Relaxed structures: GaAs

A uniaxial stress strained GaAs along [001]. Positive strain is tensile. The atoms and the rest of the lattice relaxed, so that the only stress is the imposed one.

GaAs (F-43m), -1% uniaxial strain along [001], relaxed in PBE (GPAW):
{"group": "I-4m2", "cell": {"a": 4.091, "c": 5.71}, "sites": [["As", "2d", 0, 0.5, 0.75], ["Ga", "2a", 0, 0, 0]]}

GaAs (F-43m), -2% uniaxial strain along [001], relaxed in PBE (GPAW):
{"group": "I-4m2", "cell": {"a": 4.104, "c": 5.653}, "sites": [["As", "2d", 0, 0.5, 0.75], ["Ga", "2a", 0, 0, 0]]}

GaAs (F-43m), -3% uniaxial strain along [001], relaxed in PBE (GPAW):
{"group": "I-4m2", "cell": {"a": 4.118, "c": 5.595}, "sites": [["As", "2d", 0, 0.5, 0.75], ["Ga", "2a", 0, 0, 0]]}

GaAs (F-43m), -3% uniaxial strain along [001], other dimensions held, relaxed in PBE (GPAW):
{"group": "I-4m2", "cell": {"a": 4.079, "c": 5.595}, "sites": [["As", "2d", 0, 0.5, 0.75], ["Ga", "2a", 0, 0, 0]]}
